Relaxed structures: Zn3GaO4

In Zn3GaO4, every Ga atom was replaced by Al or In. Each began in the structure of Zn3GaO4, and the atoms and the lattice relaxed within its symmetry.

Zn3GaO4 (I-42m), relaxed in SG4 (VASP):
{"group": "I-42m", "cell": {"a": 4.603, "c": 9.191}, "sites": [["Ga", "2b", 0, 0, 0.5], ["O", "8i", 0.2385, 0.2385, 0.6201], ["Zn", "2a", 0, 0, 0], ["Zn", "4d", 0, 0.5, 0.25]]}

Zn3GaO4 (I-42m), relaxed in LDA (CP2K):
{"group": "I-42m", "cell": {"a": 4.561, "c": 9.111}, "sites": [["Ga", "2b", 0, 0, 0.5], ["O", "8i", 0.2404, 0.2404, 0.6209], ["Zn", "2a", 0, 0, 0], ["Zn", "4d", 0, 0.5, 0.25]]}

Zn3AlO4 (I-42m), relaxed in r2SCAN (our DFT code):
{"group": "I-42m", "cell": {"a": 4.561, "c": 9.053}, "sites": [["Al", "2b", 0, 0, 0.5], ["O", "8i", 0.2266, 0.2266, 0.6151], ["Zn", "2a", 0, 0, 0], ["Zn", "4d", 0, 0.5, 0.25]]}

Zn3AlO4 (I-42m), relaxed in PBEsol (our DFT code):
{"group": "I-42m", "cell": {"a": 4.555, "c": 9.049}, "sites": [["Al", "2b", 0, 0, 0.5], ["O", "8i", 0.228, 0.228, 0.6157], ["Zn", "2a", 0, 0, 0], ["Zn", "4d", 0, 0.5, 0.25]]}

Zn3AlO4 (I-42m), relaxed in SG4 (VASP):
{"group": "I-42m", "cell": {"a": 4.564, "c": 9.062}, "sites": [["Al", "2b", 0, 0, 0.5], ["O", "8i", 0.2272, 0.2272, 0.6153], ["Zn", "2a", 0, 0, 0], ["Zn", "4d", 0, 0.5, 0.25]]}

Zn3AlO4 (I-42m), relaxed in LDA (CP2K):
{"group": "I-42m", "cell": {"a": 4.516, "c": 8.974}, "sites": [["Al", "2b", 0, 0, 0.5], ["O", "8i", 0.2277, 0.2277, 0.6154], ["Zn", "2a", 0, 0, 0], ["Zn", "4d", 0, 0.5, 0.25]]}

Zn3InO4 (I-42m), relaxed in PBEsol (our DFT code):
{"group": "I-42m", "cell": {"a": 4.703, "c": 9.39}, "sites": [["In", "2b", 0, 0, 0.5], ["O", "8i", 0.2374, 0.2374, 0.1308], ["Zn", "2a", 0, 0, 0], ["Zn", "4d", 0, 0.5, 0.25]]}

Zn3InO4 (I-42m), relaxed in SG4 (VASP):
{"group": "I-42m", "cell": {"a": 4.715, "c": 9.416}, "sites": [["In", "2b", 0, 0, 0.5], ["O", "8i", 0.2379, 0.2379, 0.1306], ["Zn", "2a", 0, 0, 0], ["Zn", "4d", 0, 0.5, 0.25]]}

Zn3InO4 (I-42m), relaxed in LDA (CP2K):
{"group": "I-42m", "cell": {"a": 4.672, "c": 9.314}, "sites": [["In", "2b", 0, 0, 0.5], ["O", "8i", 0.236, 0.236, 0.1315], ["Zn", "2a", 0, 0, 0], ["Zn", "4d", 0, 0.5, 0.25]]}
